Relaxed structures: HfZr2S2Se2Te2

Biaxial strain was applied to HfZr2S2Se2Te2 in the (001) plane. Positive strain is tensile. Indices refer to the conventional cell of the ordered crystal (Cm). The atoms and the rest of the lattice relaxed, so that the only stress is the imposed one.

HfZr2S2Se2Te2 (Cm), -1.2% biaxial strain in the (001) plane, relaxed in r2SCAN+D3(BJ):
{"group": "Cm", "cell": {"a": 14.727, "b": 3.733, "c": 9.007, "beta": 106.23}, "sites": [["Hf", "2a", 0.1698, 0.5, 0.3452], ["S", "2a", 0.207, 0.5, 0.6334], ["S", "2a", 0.2906, 0, 0.3626], ["Se", "2a", 0.0361, 0, 0.3133], ["Se", "2a", 0.4659, 0.5, 0.6883], ["Te", "2a", 0.1492, 0.5, 0.0134], ["Te", "2a", 0.3505, 0, 0.9876], ["Zr", "2a", 0.0001, 0, 0.0008], ["Zr", "2a", 0.331, 0, 0.6554]]}

HfZr2S2Se2Te2 (Cm), -1.2% biaxial strain in the (001) plane, relaxed in rVV10:
{"group": "Cm", "cell": {"a": 14.848, "b": 3.76, "c": 9.018, "beta": 105.71}, "sites": [["Hf", "2a", 0.1693, 0.5, 0.3468], ["S", "2a", 0.2073, 0.5, 0.6367], ["S", "2a", 0.2905, 0, 0.36], ["Se", "2a", 0.0345, 0, 0.3161], ["Se", "2a", 0.4672, 0.5, 0.6848], ["Te", "2a", 0.1495, 0.5, 0.0101], ["Te", "2a", 0.3502, 0, 0.9908], ["Zr", "2a", 0.3315, 0, 0.6544], ["Zr", "2a", 0.5, 0.5, 0.0003]]}

HfZr2S2Se2Te2 (Cm), +1.2% biaxial strain in the (001) plane, relaxed in r2SCAN+D3(BJ):
{"group": "Cm", "cell": {"a": 15.085, "b": 3.824, "c": 8.944, "beta": 106.95}, "sites": [["Hf", "2a", 0.1702, 0.5, 0.3446], ["S", "2a", 0.2116, 0.5, 0.6358], ["S", "2a", 0.286, 0, 0.3602], ["Se", "2a", 0.041, 0, 0.3163], ["Se", "2a", 0.4608, 0.5, 0.6853], ["Te", "2a", 0.1445, 0.5, 0.0092], ["Te", "2a", 0.3553, 0, 0.9917], ["Zr", "2a", 0.0002, 0, 0.001], ["Zr", "2a", 0.3306, 0, 0.656]]}

HfZr2S2Se2Te2 (Cm), +1.2% biaxial strain in the (001) plane, relaxed in rVV10:
{"group": "Cm", "cell": {"a": 15.209, "b": 3.852, "c": 8.93, "beta": 106.31}, "sites": [["Hf", "2a", 0.1698, 0.5, 0.346], ["S", "2a", 0.2121, 0.5, 0.6396], ["S", "2a", 0.2857, 0, 0.3571], ["Se", "2a", 0.0396, 0, 0.3197], ["Se", "2a", 0.4619, 0.5, 0.6812], ["Te", "2a", 0.145, 0.5, 0.0054], ["Te", "2a", 0.3548, 0, 0.9953], ["Zr", "2a", 0.0001, 0, 0.0005], ["Zr", "2a", 0.3311, 0, 0.6551]]}

HfZr2S2Se2Te2 (Cm), +2.4% biaxial strain in the (001) plane, relaxed in r2SCAN+D3(BJ):
{"group": "Cm", "cell": {"a": 15.264, "b": 3.869, "c": 8.907, "beta": 107.31}, "sites": [["Hf", "2a", 0.3297, 0, 0.6556], ["S", "2a", 0.2163, 0.5, 0.6412], ["S", "2a", 0.2861, 0, 0.3628], ["Se", "2a", 0.0417, 0, 0.3164], ["Se", "2a", 0.4566, 0.5, 0.682], ["Te", "2a", 0.1422, 0.5, 0.006], ["Te", "2a", 0.358, 0, 0.993], ["Zr", "2a", 0.1696, 0.5, 0.3439], ["Zr", "2a", 0.4998, 0.5, 0.999]]}

HfZr2S2Se2Te2 (Cm), +2.4% biaxial strain in the (001) plane, relaxed in rVV10:
{"group": "Cm", "cell": {"a": 15.389, "b": 3.897, "c": 8.882, "beta": 106.61}, "sites": [["Hf", "2a", 0.1699, 0.5, 0.3458], ["S", "2a", 0.2146, 0.5, 0.6412], ["S", "2a", 0.2832, 0, 0.3555], ["Se", "2a", 0.042, 0, 0.3217], ["Se", "2a", 0.4594, 0.5, 0.6792], ["Te", "2a", 0.1425, 0.5, 0.0029], ["Te", "2a", 0.3573, 0, 0.9978], ["Zr", "2a", 0.0002, 0, 0.0006], ["Zr", "2a", 0.3309, 0, 0.6552]]}

HfZr2S2Se2Te2 (Cm), +2.4% biaxial strain in the (001) plane, other dimensions held, relaxed in r2SCAN+D3(BJ):
{"group": "Cm", "cell": {"a": 15.264, "b": 3.869, "c": 8.989, "beta": 106.93}, "sites": [["Hf", "2a", 0.1704, 0.5, 0.3448], ["S", "2a", 0.2135, 0.5, 0.6351], ["S", "2a", 0.2841, 0, 0.3607], ["Se", "2a", 0.0431, 0, 0.3158], ["Se", "2a", 0.4586, 0.5, 0.6859], ["Te", "2a", 0.1425, 0.5, 0.0096], ["Te", "2a", 0.3572, 0, 0.9913], ["Zr", "2a", 0.0002, 0, 0.0011], ["Zr", "2a", 0.3304, 0, 0.6557]]}

HfZr2S2Se2Te2 (Cm), +2.4% biaxial strain in the (001) plane, other dimensions held, relaxed in rVV10:
{"group": "Cm", "cell": {"a": 15.389, "b": 3.897, "c": 8.991, "beta": 106.37}, "sites": [["Hf", "2a", 0.1701, 0.5, 0.3462], ["S", "2a", 0.214, 0.5, 0.6385], ["S", "2a", 0.2839, 0, 0.3581], ["Se", "2a", 0.0417, 0, 0.3188], ["Se", "2a", 0.4598, 0.5, 0.6824], ["Te", "2a", 0.1432, 0.5, 0.0063], ["Te", "2a", 0.3565, 0, 0.9943], ["Zr", "2a", 0.0001, 0, 0.0006], ["Zr", "2a", 0.3308, 0, 0.6548]]}
